Relaxed structures: TiN

Films of TiN with (001) faces were cut to different thicknesses. Each has the bulk's composition, and bare surfaces. The in-plane lattice was held at the bulk's, and all atoms relaxed.

The (001) surface of TiN (Fm-3m), 4.2 Å film, relaxed in PBEsol (VASP):
4
Lattice="2.9744 0 0 0 2.9744 0 0 0 15.1031" pbc="T T F"
N 0 0 6.472
Ti 1.487 1.487 6.599
Ti 0 0 8.504
N 1.487 1.487 8.631
